Trigonal V3S2Te4 from first principles

This crystal was derived from Nb3S2Te4 (P3m1) by replacing Nb by V.

Method
We optimised the atoms and lattice with plane-wave rev-vdW-DF2 in VASP, keeping the symmetry. We then ran the hybrid HSE06 (VASP) and r2SCAN+SOC (VASP) on the result. For comparison we relaxed it with r2SCAN+rVV10 (VASP).

Computing times, on virtual CPUs of a shared Intel Xeon server
Method | k-points | One run
rev-vdW-DF2 (VASP) | 10×10×2 | not given
r2SCAN+SOC (VASP) | 10×10×2 | not given
r2SCAN+rVV10 (VASP) | 10×10×2 | not given
HSE06 (VASP) | 10×10×2 | not given
PBEsol+DMFT (w2dynamics) | 12×12×2 | 19 min on 8 CPUs
One run is the wall time to compute the 9-atom cell from scratch, at fixed geometry with those k-points, plus any analysis of its bands, orbitals and charges, which differs between methods. HSE06 (VASP) takes its exact exchange from every second k-point along each axis. DMFT's k-points and times are for primitive cells, which can have fewer atoms, and one run covers its bands and all the iterations of its loop.

The formation energy's elemental references include the S8 molecule. HSE06 tends to make a metal's bands too wide and its moments too large, so a GGA is often nearer to measurement. The density of states is a broadened average over interpolated bands, and can be 20% or more from the value at the Fermi level itself. The spins were started parallel, and another order may lie lower.

Structure
data_V3S2Te4
_symmetry_space_group_name_H-M 'P3m1'
_symmetry_Int_Tables_number 156
_cell_length_a 3.417
_cell_length_b 3.417
_cell_length_c 20.061
_cell_angle_alpha 90
_cell_angle_beta 90
_cell_angle_gamma 120
loop_
_atom_site_label
_atom_site_fract_x
_atom_site_fract_y
_atom_site_fract_z
S1 0.3333 0.6667 0.2738
S2 0.3333 0.6667 0.4142
V1 0 0 0.0058
V2 0 0 0.3432
V3 0.3333 0.6667 0.6554
Te1 0 0 0.5655
Te2 0 0 0.7457
Te3 0.3333 0.6667 0.0956
Te4 0.3333 0.6667 0.9156

Properties
Formation energy (eV/atom): rev-vdW-DF2 gives −0.468
Spin moment per atom (μB): rev-vdW-DF2 gives 0.23, HSE06 gives 0.37, r2SCAN+SOC gives 0.36, r2SCAN+rVV10 gives 0.35
Volume per atom (Å³): rev-vdW-DF2 gives 22.54
Density of states at E_F (states/eV per atom): rev-vdW-DF2 gives 0.88, HSE06 gives 0.18, r2SCAN+SOC gives 0.33, r2SCAN+rVV10 gives 0.31

It has no band gap in rev-vdW-DF2, and the states at the Fermi level are mainly V d. It has none in HSE06 either. Dynamical mean-field theory (PBEsol+DMFT in w2dynamics; U = 4.9 eV and J = 0.64 eV on V d; a static U of 3 eV on S p and 2 eV on Te p) describes the paramagnet at 600 K. Such results depend on U and J, and some true Mott insulators stay metals. The paramagnet is a metal whose quasiparticles are damped, so its mass enhancement is rough. It has a mass enhancement of 1.6 and unscreened d moments of up to 0.7 μB.